Relaxed structures: Ge2SiN4

In Ge2SiN4, one Ge atom in 8 (site 1 of 2) was replaced by Ga or In. All runs used one cell of 28 atoms, in which the atoms and the lattice relaxed.

Ga substituting for Ge (site 1 of 2) in Ge2SiN4 (Cc), 1 in 8, spin-polarized, relaxed in PBEsol (VASP):
28
Lattice="-0.011 -4.7223 -4.7177 -0.0033 4.7549 -4.7505 6.7344 0.0055 0.0102" pbc="T T T"
N 3.119 0.062 -9.205
Ge 4.211 1.237 -8.256
Si 0.004 -0.562 -7.677
N 3.552 -2.045 -7.091
N 5.287 0.273 -7.044
N 1.432 -0.055 -6.862
Ga 1.679 1.804 -6.559
Ge 2.501 -1.164 -5.885
Ge 5.873 3.58 -5.914
Si 5.047 0.602 -5.317
N 1.487 -2.444 -5.005
N 4.852 2.314 -5.019
N 5.24 -2.645 -4.747
N 3.6 -0.215 -4.678
N 1.858 2.113 -4.71
N 0.233 4.499 -4.695
N 6.487 0.052 -4.483
Ge 6.718 -1.756 -4.154
Ge 3.345 2.973 -4.165
Ge 0.851 1.198 -3.524
Si 3.375 -0.562 -2.947
N 3.226 -2.249 -2.659
N 6.53 2.456 -2.661
N 0.132 -2.066 -2.393
N 1.92 0.247 -2.301
N 4.797 0.004 -2.106
Ge 5.046 1.797 -1.812
Si 1.687 0.562 -0.57

In substituting for Ge (site 1 of 2) in Ge2SiN4 (Cc), 1 in 8, spin-polarized, relaxed in PBEsol (VASP):
28
Lattice="-0.0171 -4.748 -4.7349 0.0043 4.826 -4.8131 6.7791 0.0151 0.0092" pbc="T T T"
N 3.144 0.125 -9.251
Si -0.003 -0.594 -7.758
N 3.602 -2.017 -7.11
N 5.348 0.316 -7.118
N 1.433 -0.179 -6.936
In 1.701 1.848 -6.648
Ge 2.521 -1.196 -5.901
Si 5.08 0.665 -5.384
N 4.856 2.386 -5.08
N 1.49 -2.464 -5.002
N 5.305 -2.658 -4.81
N 0.238 4.538 -4.763
N 3.622 -0.163 -4.736
N 1.874 2.199 -4.625
N 6.532 0.112 -4.545
Ge 6.736 -1.707 -4.218
Ge 3.378 3.059 -4.15
Ge 4.308 -3.52 -3.546
Ge 0.857 1.209 -3.517
Si 3.422 -0.513 -2.993
N 3.381 -2.199 -2.733
N 6.544 2.471 -2.712
N -0.005 -2.027 -2.457
N 1.938 0.24 -2.304
N 4.809 0.058 -2.118
Ge 5.083 1.831 -1.843
Ge 5.85 -1.148 -1.179
Si 1.698 0.555 -0.557
